Relaxed structures from a DFT study of B on Se's site in InSe (R3m)

They can include metastable forms and reference structures, such as a clean host or a free molecule. Learned potentials proposed many of the starting structures, and made any amorphous part.

A periodic cell (BIn24Se23, charge -3), relaxed in r2SCAN+rVV10:
48
Lattice="-8.0384 2.3205 -8.4174 -2.0096 -8.1217 -8.4174 -10.048 1.1602 8.4174" pbc="T T T"
In -10.042 -5.797 -16.692
In -10.036 -5.798 -13.891
Se -10.03 -3.457 -12.687
B -10.083 -5.814 -9.889
Se -5.966 -5.817 -9.708
Se -12.059 -2.266 -9.705
Se -8.027 -2.262 -9.712
In -11.767 -4.816 -8.779
In -8.365 -4.826 -8.826
In -4.041 -4.669 -8.373
In -16.052 -4.642 -8.352
In -10.047 -1.194 -8.402
In -6.077 -1.185 -8.36
In -14.044 -1.144 -8.403
In -7.989 -4.597 -5.966
In -12.086 -4.619 -5.941
In -16.05 -4.667 -5.57
In -4.021 -4.673 -5.59
In -10.052 -1.172 -5.601
In -6.066 -1.175 -5.577
In -14.023 -1.14 -5.62
Se -10.025 -5.831 -4.683
Se -14.002 -5.798 -4.376
Se -6.063 -5.798 -4.389
Se -12.053 -2.369 -4.376
Se -16.055 -2.303 -4.358
Se -3.995 -2.317 -4.385
Se -14.087 1.168 -4.372
Se -8.056 -2.358 -4.342
Se -5.998 1.141 -4.275
Se -10.07 1.155 -4.306
Se -10.117 -1.209 -1.313
Se -5.981 -1.205 -1.321
Se -12.137 2.322 -1.293
Se -12.024 -4.664 -1.169
Se -8.05 -4.643 -1.209
Se -14.099 -1.172 -1.207
Se -1.971 -1.138 -1.174
Se -16.095 2.339 -1.171
In -8.049 0.334 -0.411
In -12.046 0.025 -0.026
In -4.063 0.012 -0.005
In -10.022 -3.422 0.069
In -8.036 -0.104 2.445
In -12.031 0.023 2.763
In -4.04 -0.007 2.793
In -10.056 -3.419 2.85
Se -10.037 -1.093 4.063

A periodic cell (BIn24Se23, charge -1), relaxed in r2SCAN+rVV10:
48
Lattice="-8.0384 2.3205 -8.4174 -2.0096 -8.1217 -8.4174 -10.048 1.1602 8.4174" pbc="T T T"
In -10.057 -5.802 -14.071
Se -10.051 -3.497 -12.767
Se -5.987 -5.807 -9.734
Se -12.071 -2.284 -9.748
Se -8.014 -2.275 -9.724
B -10.051 -5.809 -9.081
In -11.943 -4.696 -8.623
In -8.155 -4.706 -8.626
In -10.055 -1.175 -8.454
In -16.071 -4.645 -8.415
In -4.024 -4.645 -8.428
In -12.07 -4.629 -5.787
In -8.015 -4.631 -5.793
In -10.049 -1.168 -5.651
In -16.063 -4.658 -5.625
In -4.033 -4.657 -5.636
In -14.043 -1.15 -5.642
In -6.039 -1.15 -5.629
Se -10.038 -5.805 -4.494
Se -14.035 -5.804 -4.382
Se -6.051 -5.804 -4.383
Se -16.062 -2.323 -4.376
Se -12.047 -2.341 -4.378
Se -8.04 -2.341 -4.391
Se -4 -2.314 -4.393
Se -14.088 1.173 -4.389
Se -10.05 1.162 -4.37
Se -6.042 1.176 -4.348
Se -12.059 -4.65 -1.287
Se -8.036 -4.643 -1.263
Se -14.076 -1.158 -1.277
Se -10.067 -1.213 -1.316
Se -6.012 -1.195 -1.337
Se -2.015 -1.162 -1.297
Se -16.08 2.337 -1.283
Se -12.099 2.328 -1.316
In -8.035 0.131 -0.226
In -10.056 -3.493 -0.002
In -6.016 -3.475 -0.009
In -16.081 0.016 -0.002
In -12.037 0.011 -0.049
In -4.044 -0.001 -0.04
In -8.032 -0.016 2.61
In -12.035 0.008 2.745
In -10.052 -3.486 2.784
In -4.034 0 2.761
Se -10.019 -1.152 4.01
In -10.061 1.155 8.393

A periodic cell (BIn24Se23, charge -2, atomic moments summing to 0.5 μB), relaxed in r2SCAN+rVV10:
48
Lattice="-8.0384 2.3205 -8.4174 -2.0096 -8.1217 -8.4174 -10.048 1.1602 8.4174" pbc="T T T"
In -10.055 -5.801 -16.779
In -10.056 -5.805 -13.99
Se -10.043 -3.486 -12.722
Se -5.974 -5.811 -9.731
Se -12.067 -2.268 -9.743
Se -8.013 -2.262 -9.712
B -10.068 -5.809 -9.444
In -8.246 -4.756 -8.708
In -11.878 -4.743 -8.709
In -4.038 -4.654 -8.399
In -16.058 -4.64 -8.383
In -10.054 -1.184 -8.434
In -6.05 -1.151 -8.382
In -14.041 -1.145 -8.413
In -12.098 -4.621 -5.875
In -8.005 -4.627 -5.869
In -16.058 -4.663 -5.593
In -4.03 -4.665 -5.607
In -10.048 -1.178 -5.629
In -6.05 -1.155 -5.593
In -14.035 -1.139 -5.627
Se -10.047 -5.817 -4.595
Se -14.021 -5.811 -4.379
Se -6.056 -5.803 -4.376
Se -12.051 -2.356 -4.379
Se -8.044 -2.358 -4.369
Se -16.058 -2.314 -4.36
Se -3.99 -2.312 -4.388
Se -14.082 1.18 -4.377
Se -10.064 1.151 -4.337
Se -6.029 1.167 -4.301
Se -10.085 -1.222 -1.313
Se -5.992 -1.207 -1.347
Se -12.128 2.325 -1.323
Se -12.045 -4.654 -1.226
Se -8.034 -4.639 -1.234
Se -14.094 -1.164 -1.243
Se -1.995 -1.149 -1.239
Se -16.086 2.345 -1.227
In -8.031 0.212 -0.307
In -12.036 0.019 -0.052
In -10.038 -3.47 0.038
In -4.058 0.006 -0.035
In -8.022 -0.058 2.527
In -12.026 0.01 2.739
In -10.057 -3.46 2.822
In -4.031 0.002 2.768
Se -10.016 -1.122 4.027

A periodic cell (BIn24Se23, charge -3), relaxed in r2SCAN+rVV10:
48
Lattice="-8.0384 2.3205 -8.4174 -2.0096 -8.1217 -8.4174 -10.048 1.1602 8.4174" pbc="T T T"
In -10.02 -5.802 -14.185
Se -10 -3.499 -12.913
Se -6.08 -5.806 -9.721
Se -12.011 -2.36 -9.729
Se -8.068 -2.359 -9.744
Se -10.025 -5.801 -9.416
In -16.062 -4.663 -8.578
In -4.053 -4.684 -8.486
In -6.089 -1.167 -8.494
In -10.04 -1.194 -8.449
In -12.115 -4.626 -8.163
In -7.964 -4.582 -8.135
In -16.043 -4.649 -5.788
In -14.034 -1.102 -5.757
In -4.044 -4.663 -5.704
In -10.041 -1.182 -5.652
In -6.071 -1.217 -5.713
In -11.764 -4.794 -5.306
In -8.346 -4.802 -5.288
Se -16.06 -2.322 -4.523
Se -4.018 -2.329 -4.457
Se -10.003 1.199 -4.471
Se -6.009 1.165 -4.504
Se -14.146 -5.816 -4.415
Se -5.962 -5.805 -4.36
Se -12.084 -2.249 -4.401
Se -14.019 1.125 -4.353
B -10.058 -5.816 -4.253
Se -8.028 -2.252 -4.338
Se -12.075 -4.622 -1.391
Se -8.034 -4.649 -1.405
Se -16.093 2.306 -1.407
Se -14.098 -1.18 -1.299
Se -2.042 -1.172 -1.29
Se -10.029 -1.107 -1.32
Se -6.029 -1.14 -1.337
Se -12.012 2.308 -1.341
In -10.043 -3.455 -0.151
In -12.047 -6.947 -0.136
In -6 -3.488 -0.127
In -12.061 0.004 -0.075
In -4.065 0.01 -0.029
In -8.012 -0.081 0.245
In -10.024 -3.453 2.637
In -12.041 0.019 2.713
In -4.055 0.028 2.77
In -8.024 0.337 3.088
Se -10.095 -1.215 3.983

A periodic cell (BIn24Se23, charge -1), relaxed in r2SCAN+rVV10:
48
Lattice="-8.0384 2.3205 -8.4174 -2.0096 -8.1217 -8.4174 -10.048 1.1602 8.4174" pbc="T T T"
In -9.957 -5.752 -13.957
Se -9.889 -3.385 -12.774
Se -12.045 -2.292 -9.826
Se -10.151 -5.87 -9.741
Se -6.356 -5.748 -9.287
Se -8.149 -2.624 -9.269
In -12.253 -4.667 -8.575
In -16.134 -4.778 -8.499
In -10.141 -1.184 -8.353
In -4.15 -4.674 -8.349
In -6.119 -1.241 -8.338
In -8.094 2.287 -8.325
In -8.568 -4.952 -7.798
B -9.604 -5.55 -5.756
In -11.714 -4.64 -5.834
In -14.013 -1.133 -5.768
In -15.928 -4.609 -5.715
In -3.907 -4.558 -5.581
In -10.029 -1.136 -5.567
In -5.915 -1.093 -5.569
In -12.019 2.348 -5.567
Se -13.851 -5.731 -4.531
Se -12.076 -2.362 -4.457
Se -16.002 -2.284 -4.471
Se -14.094 1.165 -4.457
Se -3.859 -2.222 -4.353
Se -9.982 1.2 -4.319
Se -5.856 1.258 -4.349
Se -5.762 -5.828 -4.209
In -8.2 -4.721 -4.246
Se -7.949 -2.059 -4.194
Se -10.201 -1.257 -1.481
Se -12.212 2.216 -1.47
Se -5.983 -1.171 -1.396
Se -12.205 -4.712 -1.256
Se -8.137 -4.702 -1.338
Se -14.2 -1.23 -1.268
Se -16.211 2.236 -1.262
Se -2.03 -1.174 -1.221
In -6.009 -3.477 -0.152
In -8.155 -0.169 -0.15
In -10.191 -3.469 -0.079
In -12.123 -0.057 -0.107
In -4.076 -0.061 0.07
In -7.863 0.299 2.593
In -9.944 -3.374 2.707
In -11.939 0.057 2.681
Se -9.871 -1.023 3.904

A periodic cell (BIn24Se23, charge +1), relaxed in r2SCAN+rVV10:
48
Lattice="-8.0384 2.3205 -8.4174 -2.0096 -8.1217 -8.4174 -10.048 1.1602 8.4174" pbc="T T T"
In -10.094 -5.769 -14.037
Se -10.127 -3.482 -12.744
Se -12.056 -2.178 -9.894
Se -10.024 -5.891 -9.761
Se -6.064 -5.759 -9.639
Se -8.07 -2.368 -9.623
In -11.991 -4.528 -8.756
In -16.083 -4.657 -8.609
In -10.079 -1.094 -8.472
In -2.032 -8.098 -8.408
In -6.067 -1.141 -8.418
In -8.118 -4.699 -8.324
In -4.091 -4.617 -8.31
In -11.666 -4.05 -6.053
In -16.401 -4.507 -5.84
In -14.067 -1.174 -5.715
In -10.046 -0.999 -5.659
In -18.091 -1.308 -5.615
In -6.051 -1.167 -5.638
In -8.587 -4.755 -5.542
In -4.173 -4.598 -5.521
B -10.625 -6.032 -4.916
Se -12.541 -5.997 -4.479
Se -6.314 -5.765 -4.379
Se -8.116 -2.324 -4.429
Se -14.033 1.091 -4.37
Se -15.984 -2.44 -4.348
Se -12.032 -2.178 -4.33
Se -3.964 -2.195 -4.348
Se -6.028 1.17 -4.341
Se -10.072 1.257 -4.322
Se -8.087 -4.629 -1.342
Se -10.048 -1.201 -1.273
Se -6.054 -1.131 -1.292
Se -2.01 -1.083 -1.318
Se -16.136 2.331 -1.332
Se -12.041 2.264 -1.277
Se -12.121 -4.594 -1.19
Se -14.063 -1.143 -1.192
In -6.035 -3.472 -0.098
In -10.063 -3.498 0.019
In -4.041 0.018 -0.015
In -12.009 -0.043 0.052
In -8.068 -0.047 0.066
In -11.801 -0.17 2.839
In -4.06 0.045 2.769
In -8.007 -0.026 2.891
Se -9.918 -1.419 4.143

A periodic cell (BIn24Se23, charge -2, atomic moments summing to 0.5 μB), relaxed in r2SCAN+rVV10:
48
Lattice="-8.0384 2.3205 -8.4174 -2.0096 -8.1217 -8.4174 -10.048 1.1602 8.4174" pbc="T T T"
In -10.036 -5.797 -14.148
Se -10.003 -3.486 -12.879
Se -6.076 -5.795 -9.704
Se -8.05 -2.359 -9.704
Se -12.027 -2.349 -9.739
Se -10.042 -5.791 -9.502
In -16.054 -4.646 -8.538
In -10.048 -1.184 -8.443
In -12.098 -4.606 -8.232
In -8.005 -4.616 -8.189
In -4.02 -4.658 -5.7
In -16.047 -4.643 -5.748
In -6.042 -1.165 -5.703
In -14.026 -1.14 -5.727
In -10.042 -1.187 -5.644
In -11.862 -4.74 -5.398
In -8.225 -4.746 -5.346
B -10.055 -5.814 -4.664
Se -16.051 -2.319 -4.48
Se -6.01 1.184 -4.462
Se -14.129 -5.809 -4.387
Se -12.075 -2.262 -4.362
Se -4.017 -2.326 -4.443
Se -14.016 1.116 -4.361
Se -10.014 1.177 -4.434
Se -5.946 -5.803 -4.344
Se -8.003 -2.251 -4.349
Se -12.059 -4.641 -1.375
Se -8.022 -4.637 -1.384
Se -16.074 2.326 -1.391
Se -14.076 -1.161 -1.31
Se -2.028 -1.169 -1.299
Se -10.018 -1.118 -1.319
Se -6.041 -1.132 -1.308
Se -12.008 2.325 -1.324
In -14.084 -3.503 -0.072
In -10.039 -3.463 -0.123
In -5.995 -3.477 -0.096
In -16.106 0.011 -0.072
In -12.046 0.008 -0.056
In -4.042 0.008 -0.02
In -8.031 -0.039 0.182
In -10.02 -3.469 2.664
In -12.032 0.015 2.74
In -4.032 0.026 2.777
In -8.03 0.208 3.02
Se -10.086 -1.226 4.019
In -10.035 1.16 8.315

A periodic cell (BIn24Se23, atomic moments summing to 0.6 μB), relaxed in r2SCAN+rVV10:
48
Lattice="-8.0384 2.3205 -8.4174 -2.0096 -8.1217 -8.4174 -10.048 1.1602 8.4174" pbc="T T T"
In -9.955 -5.757 -13.971
Se -9.893 -3.391 -12.777
Se -10.158 -5.783 -9.787
Se -12.059 -2.265 -9.837
Se -6.344 -5.745 -9.296
Se -8.149 -2.583 -9.323
In -12.29 -4.633 -8.597
In -16.147 -4.784 -8.504
In -10.143 -1.169 -8.372
In -6.112 -1.233 -8.354
In -4.148 -4.646 -8.345
In -8.1 2.29 -8.338
In -8.532 -4.879 -7.869
In -11.749 -4.664 -5.862
B -9.588 -5.498 -5.849
In -15.935 -4.629 -5.714
In -13.998 -1.177 -5.746
In -3.91 -4.549 -5.573
In -10.005 -1.148 -5.59
In -5.915 -1.107 -5.583
In -11.974 2.323 -5.562
Se -13.848 -5.733 -4.52
Se -15.992 -2.307 -4.454
Se -14.089 1.171 -4.479
Se -12.03 -2.391 -4.449
Se -5.868 1.237 -4.352
In -8.138 -4.799 -4.279
Se -3.87 -2.219 -4.334
Se -9.956 1.17 -4.311
Se -5.718 -5.872 -4.178
Se -7.941 -2.142 -4.231
Se -12.221 2.218 -1.486
Se -8.145 -4.718 -1.365
Se -10.187 -1.23 -1.386
Se -12.219 -4.701 -1.259
Se -14.205 -1.227 -1.299
Se -6.021 -1.153 -1.306
Se -16.219 2.238 -1.276
Se -2.032 -1.168 -1.247
In -8.157 -0.021 -0.236
In -10.19 -3.512 -0.079
In -6.031 -3.512 -0.134
In -12.179 -0.033 -0.094
In -4.034 -0.043 0.079
In -7.847 0.324 2.634
In -9.933 -3.431 2.702
In -11.965 0.062 2.686
Se -9.848 -1.03 3.83

A periodic cell (BIn64Se63, charge -1), relaxed in r2SCAN+rVV10:
128
Lattice="-16.0767 0 0 -8.0384 -13.9229 0 -8.0384 -4.641 16.8348" pbc="T T T"
In -20.106 -13.919 2.748
In -16.089 -13.924 2.733
In -10.029 -10.45 2.739
In -14.068 -10.442 2.744
In -20.096 -6.983 2.737
In -16.072 -6.972 2.745
In -12.06 -6.969 2.705
In -8.021 -6.961 2.748
In -14.058 -3.471 2.738
In -10.033 -3.475 2.748
In -6.038 -3.494 2.737
In -24.108 -13.925 2.764
In -12.063 -13.94 2.757
In -22.101 -10.461 2.75
In -18.098 -10.454 2.756
In -18.098 -3.487 2.757
Se -20.097 -11.611 4.043
Se -16.075 -11.607 4.01
Se -12.056 -11.602 3.996
Se -8.035 -11.604 4.033
Se -18.081 -8.128 4.014
Se -14.055 -8.122 4
Se -10.054 -8.117 3.98
Se -6.024 -8.143 4.021
Se -12.049 -4.659 3.981
Se -4.036 -4.667 4.005
Se -16.069 -4.65 3.996
Se -8.04 -4.649 4.026
Se -14.061 -1.167 4.03
Se -10.059 -1.154 4.019
Se -6.053 -1.174 4.002
Se -2.011 -1.168 4.022
Se -12.205 -13.968 6.943
Se -18.195 -3.594 6.94
Se -10.057 -10.397 7.018
Se -14.027 -3.513 7.021
Se -24.244 -14.002 7.099
Se -14.102 -10.452 7.114
Se -16.098 -6.989 7.116
Se -12.064 -6.967 7.11
Se -8.047 -7.007 7.134
Se -10.089 -3.47 7.137
Se -6.089 -3.515 7.115
Se -16.212 -13.923 7.164
Se -18.159 -10.489 7.175
Se -20.159 -7.082 7.163
Se -20.42 -13.849 7.563
Se -22.2 -10.762 7.563
In -14.109 -12.802 8.345
In -10.241 -12.764 8.284
In -12.045 -9.306 8.348
In -18.138 -5.822 8.347
In -14.078 -5.78 8.35
In -16.173 -2.494 8.284
In -4.021 -2.327 8.278
In -16.118 -9.308 8.386
In -10.054 -5.809 8.382
In -6.054 -5.828 8.403
In -8.073 -2.332 8.405
In -18.204 -12.781 8.503
In -20.165 -9.377 8.502
In -8.116 -9.313 8.456
In -12.118 -2.373 8.459
In -22.651 -13.078 9.033
In -23.929 -15.94 11.025
In -25.764 -12.762 11.025
In -28.013 -16.176 11.071
B -23.666 -13.671 11.092
In -13.895 -12.768 11.128
In -11.978 -9.294 11.136
In -18.002 -5.656 11.131
In -14.031 -5.733 11.138
In -20.064 -16.246 11.247
In -16.021 -16.223 11.188
In -24.1 -9.261 11.243
In -16.029 -9.259 11.169
In -22.059 -5.772 11.187
In -10.009 -5.784 11.172
In -17.974 -12.707 11.266
In -19.99 -9.217 11.265
Se -25.955 -17.23 12.325
Se -27.896 -13.868 12.325
Se -15.916 -13.901 12.441
Se -10.02 -10.483 12.436
Se -14.005 -10.439 12.395
Se -12.036 -6.957 12.401
Se -16.038 -6.916 12.395
Se -19.995 -6.839 12.443
Se -21.985 -3.419 12.385
Se -14.084 -3.443 12.438
In -22.213 -12.833 12.518
Se -17.994 -10.392 12.538
Se -8.002 -6.903 12.471
Se -9.971 -3.487 12.471
Se -19.817 -13.996 12.639
Se -22.027 -10.175 12.632
Se -20.075 -16.261 15.53
Se -16.053 -16.251 15.521
Se -28.119 -16.238 15.515
Se -24.112 -16.228 15.501
Se -26.105 -12.777 15.503
Se -22.115 -12.774 15.507
Se -18.033 -12.759 15.53
Se -14.042 -12.767 15.513
Se -24.113 -9.267 15.528
Se -16.051 -9.272 15.517
Se -12.042 -9.281 15.519
Se -20.062 -9.248 15.526
Se -22.093 -5.786 15.521
Se -18.07 -5.787 15.512
Se -14.05 -5.799 15.515
Se -10.038 -5.803 15.537
In -20.045 -11.578 16.749
In -30.126 -15.084 16.795
In -26.119 -15.087 16.802
In -22.096 -15.133 16.789
In -18.061 -15.091 16.789
In -24.148 -11.578 16.79
In -16.029 -11.586 16.799
In -12.042 -11.605 16.78
In -22.093 -8.106 16.787
In -18.046 -8.098 16.798
In -14.049 -8.118 16.789
In -10.049 -8.12 16.809
In -12.049 -4.655 16.809
In -24.104 -4.641 16.807
In -20.081 -4.631 16.793
In -16.061 -4.636 16.776

A periodic cell (BIn64Se63, atomic moments summing to 0.6 μB), relaxed in r2SCAN+rVV10:
128
Lattice="-16.0767 0 0 -8.0384 -13.9229 0 -8.0384 -4.641 16.8348" pbc="T T T"
In -16.106 -13.92 2.732
In -22.113 -10.447 2.743
In -14.086 -10.44 2.733
In -10.053 -10.444 2.72
In -20.115 -6.967 2.749
In -16.084 -6.966 2.737
In -12.094 -6.966 2.694
In -8.038 -6.956 2.746
In -18.108 -3.482 2.748
In -14.083 -3.467 2.728
In -10.055 -3.472 2.746
In -6.049 -3.489 2.744
In -24.124 -13.92 2.758
In -20.115 -13.917 2.751
In -12.08 -13.935 2.75
In -18.111 -10.453 2.763
Se -20.118 -11.606 4.04
Se -16.084 -11.603 4.011
Se -12.073 -11.596 3.988
Se -8.056 -11.593 4.012
Se -18.093 -8.119 4.009
Se -14.078 -8.125 3.997
Se -10.083 -8.109 3.961
Se -6.043 -8.133 4.027
Se -12.077 -4.655 3.975
Se -16.087 -4.646 3.999
Se -8.059 -4.643 4.022
Se -4.039 -4.649 4.019
Se -14.08 -1.167 4.025
Se -10.071 -1.154 4.022
Se -6.069 -1.167 4.001
Se -2.029 -1.164 4.015
Se -12.229 -13.956 6.933
Se -24.241 -13.891 7.031
Se -10.078 -10.363 7.006
Se -18.189 -3.554 7.049
Se -14.107 -10.437 7.11
Se -16.096 -6.981 7.109
Se -8.053 -6.979 7.129
Se -12.073 -6.94 7.109
Se -14.043 -3.486 7.131
Se -10.095 -3.454 7.134
Se -6.101 -3.508 7.1
Se -16.217 -13.914 7.17
Se -18.157 -10.465 7.169
Se -20.158 -7.053 7.151
Se -20.407 -13.828 7.548
Se -22.192 -10.705 7.523
In -10.279 -12.725 8.239
In -16.167 -2.319 8.171
In -14.125 -12.779 8.349
In -12.064 -9.279 8.35
In -4.09 -2.29 8.302
In -16.116 -9.299 8.39
In -8.127 -9.285 8.438
In -18.132 -5.853 8.363
In -14.087 -5.816 8.384
In -10.059 -5.791 8.388
In -6.056 -5.812 8.404
In -8.076 -2.324 8.41
In -20.109 -16.253 8.49
In -18.195 -12.749 8.503
In -20.152 -9.344 8.497
In -22.61 -12.99 8.96
B -23.65 -13.604 10.986
In -25.816 -12.784 10.97
In -28.069 -16.176 11.084
In -23.939 -15.907 11.064
In -13.905 -12.765 11.133
In -11.98 -9.298 11.139
In -18.012 -5.721 11.142
In -16.025 -16.229 11.197
In -24.11 -9.271 11.22
In -16.031 -9.262 11.177
In -22.072 -5.78 11.189
In -14.033 -5.77 11.168
In -10.002 -5.793 11.177
In -20.028 -16.25 11.267
In -17.978 -12.703 11.266
In -19.998 -9.232 11.264
Se -25.949 -17.233 12.247
Se -27.896 -13.872 12.328
Se -15.924 -13.9 12.44
Se -26.088 -10.524 12.407
Se -14.005 -10.44 12.4
Se -12.025 -6.963 12.418
Se -16.044 -6.927 12.429
Se -22.002 -3.437 12.412
Se -14.096 -3.424 12.409
In -22.18 -12.895 12.511
Se -18 -10.393 12.541
Se -20.016 -6.857 12.454
Se -8.005 -6.932 12.472
Se -9.963 -3.505 12.492
Se -22.049 -10.235 12.591
Se -19.796 -14.011 12.669
Se -20.11 -16.276 15.522
Se -16.078 -16.251 15.513
Se -28.142 -16.246 15.506
Se -24.155 -16.241 15.494
Se -26.149 -12.786 15.508
Se -22.163 -12.795 15.474
Se -18.068 -12.759 15.523
Se -14.07 -12.77 15.513
Se -24.147 -9.274 15.515
Se -20.102 -9.257 15.513
Se -16.08 -9.278 15.522
Se -12.075 -9.289 15.513
Se -22.122 -5.793 15.517
Se -18.113 -5.794 15.511
Se -14.086 -5.806 15.513
Se -10.059 -5.808 15.536
In -20.094 -11.589 16.731
In -26.154 -15.095 16.808
In -22.134 -15.15 16.775
In -18.094 -15.096 16.771
In -14.073 -15.09 16.787
In -24.188 -11.584 16.777
In -16.063 -11.594 16.798
In -12.08 -11.604 16.79
In -22.131 -8.114 16.778
In -18.086 -8.111 16.793
In -14.077 -8.123 16.792
In -10.082 -8.126 16.799
In -12.079 -4.67 16.803
In -20.118 -4.634 16.795
In -16.102 -4.649 16.775
In -8.05 -4.64 16.803

A periodic cell (BIn24Se23, charge -1), relaxed in r2SCAN+rVV10:
48
Lattice="-8.0384 2.3205 -8.4174 -2.0096 -8.1217 -8.4174 -10.048 1.1602 8.4174" pbc="T T T"
In -10.043 -5.826 -14.115
Se -10.023 -3.51 -12.847
Se -12.038 -2.357 -9.761
Se -6.055 -5.805 -9.729
Se -8.031 -2.366 -9.706
Se -10.046 -5.814 -9.625
In -16.057 -4.658 -8.502
In -10.051 -1.192 -8.464
In -8.023 -4.662 -8.303
In -12.076 -4.633 -8.338
In -16.054 -4.661 -5.711
In -4.008 -4.667 -5.698
In -14.032 -1.177 -5.714
In -10.046 -1.206 -5.667
In -6.013 -1.147 -5.714
In -11.935 -4.727 -5.51
In -8.142 -4.732 -5.458
B -10.046 -5.824 -5.041
Se -14.098 -5.822 -4.387
Se -5.959 -5.825 -4.375
Se -16.048 -2.337 -4.446
Se -12.063 -2.315 -4.378
Se -7.991 -2.286 -4.402
Se -4.021 -2.338 -4.433
Se -14.026 1.102 -4.385
Se -10.033 1.138 -4.423
Se -6.012 1.165 -4.423
Se -12.044 -4.663 -1.35
Se -16.072 2.336 -1.374
Se -8.028 -4.651 -1.35
Se -14.052 -1.169 -1.319
Se -10.021 -1.156 -1.316
Se -6.042 -1.153 -1.315
Se -2.013 -1.18 -1.32
Se -12.026 2.308 -1.323
In -14.073 -3.506 -0.072
In -10.04 -3.485 -0.079
In -5.993 -3.489 -0.085
In -16.079 0.011 -0.085
In -12.037 -0.007 -0.042
In -4.027 -0.007 -0.046
In -8.034 -0.031 0.092
In -10.032 -3.506 2.705
In -4.024 -0.008 2.75
In -12.027 -0.014 2.756
In -8.029 0.105 2.936
Se -10.058 -1.238 4.032
In -10.041 1.142 8.347

A periodic cell (BIn64Se63, charge -1), relaxed in r2SCAN+rVV10:
128
Lattice="-16.0767 0 0 -8.0384 -13.9229 0 -8.0384 -4.641 16.8348" pbc="T T T"
In -16.076 -13.913 2.737
In -18.091 -10.436 2.747
In -14.066 -10.438 2.746
In -20.093 -6.957 2.743
In -16.08 -6.954 2.748
In -12.061 -6.957 2.743
In -24.115 -13.918 2.769
In -20.103 -13.92 2.758
In -12.055 -13.92 2.757
In -22.111 -10.443 2.759
In -10.044 -10.44 2.759
In -8.04 -6.953 2.759
In -18.089 -3.473 2.758
In -14.068 -3.472 2.758
In -10.046 -3.477 2.756
In -6.034 -3.476 2.756
Se -20.096 -11.599 4.025
Se -16.08 -11.597 4.014
Se -12.063 -11.598 4.023
Se -8.041 -11.599 4.041
Se -18.088 -8.118 4.019
Se -14.071 -8.118 4.017
Se -10.055 -8.115 4.021
Se -6.025 -8.117 4.019
Se -16.08 -4.64 4.025
Se -12.058 -4.642 4.021
Se -8.041 -4.636 4.034
Se -4.025 -4.642 4.021
Se -14.067 -1.159 4.039
Se -10.044 -1.153 4.017
Se -6.036 -1.153 4.019
Se -2.014 -1.158 4.036
Se -20.122 -13.919 7.145
Se -16.083 -13.92 7.139
Se -12.046 -13.925 7.139
Se -22.114 -10.471 7.144
Se -10.043 -10.464 7.144
Se -18.089 -10.446 7.136
Se -14.062 -10.447 7.133
Se -20.095 -6.968 7.135
Se -16.076 -6.957 7.133
Se -12.061 -6.964 7.138
Se -18.081 -3.469 7.136
Se -14.085 -3.465 7.145
Se -24.12 -13.929 7.245
Se -8.043 -6.977 7.152
Se -10.062 -3.475 7.153
Se -6.026 -3.48 7.152
In -28.118 -16.236 8.419
In -20.12 -16.231 8.423
In -16.08 -16.239 8.411
In -18.11 -12.774 8.404
In -14.052 -12.774 8.4
In -24.114 -9.309 8.42
In -20.117 -9.296 8.399
In -16.073 -9.281 8.397
In -12.04 -9.292 8.402
In -22.104 -5.808 8.409
In -18.088 -5.781 8.397
In -14.067 -5.779 8.401
In -10.053 -5.803 8.41
In -24.124 -16.268 8.546
In -26.148 -12.758 8.541
In -22.096 -12.759 8.556
In -28.11 -16.23 11.214
In -20.117 -16.23 11.218
In -16.077 -16.24 11.199
In -18.1 -12.767 11.191
In -14.049 -12.767 11.188
In -24.112 -9.308 11.213
In -20.103 -9.29 11.185
In -16.075 -9.283 11.187
In -12.043 -9.294 11.188
In -22.099 -5.804 11.198
In -18.08 -5.787 11.184
In -14.07 -5.786 11.187
In -10.046 -5.802 11.198
In -24.117 -16.102 11.371
In -25.998 -12.839 11.369
In -22.224 -12.835 11.391
B -24.111 -13.925 11.849
Se -12.06 -6.965 12.45
Se -20.056 -13.925 12.503
Se -16.074 -13.917 12.454
Se -12.089 -13.924 12.492
Se -22.084 -10.41 12.493
Se -18.085 -10.442 12.457
Se -14.067 -10.442 12.455
Se -10.063 -10.418 12.485
Se -20.088 -6.965 12.454
Se -16.076 -6.964 12.454
Se -8.034 -6.963 12.46
Se -18.102 -3.513 12.492
Se -14.053 -3.512 12.49
Se -10.046 -3.483 12.463
Se -6.028 -3.482 12.46
Se -28.136 -16.241 15.532
Se -24.115 -16.218 15.502
Se -20.089 -16.24 15.533
Se -16.073 -16.242 15.533
Se -26.112 -12.763 15.508
Se -22.115 -12.764 15.513
Se -18.079 -12.759 15.532
Se -14.068 -12.76 15.533
Se -24.113 -9.272 15.531
Se -20.094 -9.272 15.53
Se -16.073 -9.278 15.531
Se -12.054 -9.272 15.529
Se -22.106 -5.795 15.53
Se -18.086 -5.8 15.534
Se -14.061 -5.8 15.531
Se -10.041 -5.794 15.533
In -24.11 -18.546 16.779
In -26.124 -15.076 16.792
In -22.104 -15.079 16.792
In -18.081 -15.078 16.804
In -14.066 -15.079 16.805
In -24.115 -11.595 16.794
In -20.096 -11.598 16.786
In -16.073 -11.595 16.806
In -12.049 -11.598 16.785
In -22.103 -8.113 16.803
In -18.081 -8.119 16.804
In -14.065 -8.118 16.804
In -10.045 -8.114 16.803
In -20.097 -4.636 16.803
In -12.053 -4.636 16.803
In -8.034 -4.636 16.811
